Relaxed structures: K2BaSnO4

Biaxial strain was applied to K2BaSnO4 in the (100) plane. Positive strain is tensile. Indices refer to the conventional cell of the ordered crystal (C2/m). The atoms and the rest of the lattice relaxed, so that the only stress is the imposed one.

K2BaSnO4 (C2/m), relaxed in PBEsol (GPAW):
{"group": "C2/m", "cell": {"a": 12.416, "b": 3.447, "c": 6.482, "beta": 98.93}, "sites": [["Ba", "2c", 0, 0, 0.5], ["K", "4i", 0.2457, 0, 0.2227], ["O", "4i", 0.093, 0, 0.8986], ["O", "4i", 0.098, 0.5, 0.2868], ["Sn", "2b", 0, 0.5, 0]]}

K2BaSnO4 (C2/m), +1.2% biaxial strain in the (100) plane, relaxed in PBEsol (GPAW):
{"group": "C2/m", "cell": {"a": 12.332, "b": 3.488, "c": 6.56, "beta": 98.32}, "sites": [["Ba", "2c", 0, 0, 0.5], ["K", "4i", 0.2445, 0, 0.2184], ["O", "4i", 0.0932, 0, 0.8976], ["O", "4i", 0.0961, 0.5, 0.2838], ["Sn", "2b", 0, 0.5, 0]]}

K2BaSnO4 (C2/m), +2.4% biaxial strain in the (100) plane, relaxed in PBEsol (GPAW):
{"group": "C2/m", "cell": {"a": 12.251, "b": 3.529, "c": 6.638, "beta": 97.8}, "sites": [["Ba", "2c", 0, 0, 0.5], ["K", "4i", 0.2435, 0, 0.2145], ["O", "4i", 0.0935, 0, 0.8969], ["O", "4i", 0.0942, 0.5, 0.2815], ["Sn", "2b", 0, 0.5, 0]]}

K2BaSnO4 (C2/m), +3.6% biaxial strain in the (100) plane, relaxed in PBEsol (GPAW):
{"group": "C2/m", "cell": {"a": 12.171, "b": 3.571, "c": 6.716, "beta": 97.31}, "sites": [["Ba", "2c", 0, 0, 0.5], ["K", "4i", 0.2425, 0, 0.2108], ["O", "4i", 0.0922, 0.5, 0.2792], ["O", "4i", 0.0938, 0, 0.8965], ["Sn", "2b", 0, 0.5, 0]]}

K2BaSnO4 (C2/m), +3.6% biaxial strain in the (100) plane, other dimensions held, relaxed in PBEsol (GPAW):
{"group": "C2/m", "cell": {"a": 12.427, "b": 3.571, "c": 6.715, "beta": 99.25}, "sites": [["Ba", "2c", 0, 0, 0.5], ["K", "4i", 0.2407, 0, 0.2151], ["O", "4i", 0.092, 0, 0.8997], ["O", "4i", 0.0928, 0.5, 0.284], ["Sn", "2b", 0, 0.5, 0]]}
